Relaxed structures: CuRhO2

In CuRhO2, one Cu atom in 7 was replaced by Ni, Zn or Pb. All runs used one cell of 28 atoms, in which the atoms and the lattice relaxed.

Ni substituting for Cu in CuRhO2 (R-3m), 1 in 7, spin-polarized, relaxed in PBEsol (VASP):
{"group": "R-3", "cell": {"a": 8.11, "c": 16.941}, "sites": [["Cu", "18f", 0.0582, 0.2544, 0.6666], ["Ni", "3a", 0, 0, 0], ["O", "6c", 0, 0, 0.1071], ["O", "18f", 0.0485, 0.2399, 0.7742], ["O", "18f", 0.0488, 0.2393, 0.5589], ["Rh", "3b", 0, 0, 0.5], ["Rh", "18f", 0.0475, 0.2375, 0.167]]}

Zn substituting for Cu in CuRhO2 (R-3m), 1 in 7, relaxed in PBEsol (VASP):
28
Lattice="3.0735 -3.5656 -5.667 -4.6134 -0.8881 -5.6708 1.5292 4.4471 -5.6648" pbc="T T T"
O -0.024 0.009 -15.136
O -1.567 0.905 -13.169
O 1.501 0.901 -13.151
O -0.026 -1.764 -13.14
Cu -0.011 -1.705 -11.316
Cu -1.588 0.928 -11.323
Cu 1.483 0.862 -11.323
O -0.026 -1.751 -9.491
O -1.554 0.917 -9.479
O 1.513 0.889 -9.495
Rh 1.51 -2.653 -8.489
Rh -1.56 -2.646 -8.495
Rh -3.093 0.024 -8.486
Rh -0.025 0.018 -8.481
Rh 3.047 0.008 -8.474
Rh -1.558 2.688 -8.469
Rh 1.513 2.68 -8.515
O -1.569 -0.871 -7.482
O 1.507 -0.877 -7.477
O -0.008 1.798 -7.486
Cu -1.591 -0.901 -5.654
Cu 1.498 -0.817 -5.654
Zn 1.617 3.965 -5.651
Cu 0.045 1.826 -5.648
O -1.564 -0.869 -3.825
O 1.522 -0.858 -3.831
O -0.015 1.798 -3.81
O -0.021 0.007 -1.843

Pb substituting for Cu in CuRhO2 (R-3m), 1 in 7, relaxed in PBEsol (VASP):
28
Lattice="3.0674 -3.571 -5.7229 -4.6518 -0.9083 -5.7404 1.5487 4.4897 -5.7309" pbc="T T T"
O 0.019 0.092 -15.162
O -0.001 -1.771 -13.292
O -1.553 0.938 -13.299
O 1.515 0.977 -13.286
Cu 0.04 -1.764 -11.45
Cu -1.474 0.958 -11.452
Cu 1.455 1.041 -11.434
O -0.032 -1.766 -9.609
O 1.548 0.932 -9.578
O -1.5 0.962 -9.602
Rh -1.562 -2.625 -8.561
Rh 1.522 -2.648 -8.621
Rh -3.079 0.047 -8.649
Rh 0.004 0.025 -8.614
Rh -1.52 2.726 -8.551
Rh 1.56 2.731 -8.622
Rh 3.094 0.04 -8.539
O 1.529 -0.885 -7.594
O -1.555 -0.819 -7.6
O 0.013 1.762 -7.604
Cu -0.175 1.427 -5.751
Cu -1.501 -0.86 -5.745
Cu 1.451 -0.858 -5.745
Pb 1.065 3.798 -5.721
O -1.547 -0.88 -3.889
O 1.545 -0.847 -3.9
O -0.016 1.782 -3.902
O 0.049 0.084 -2.011
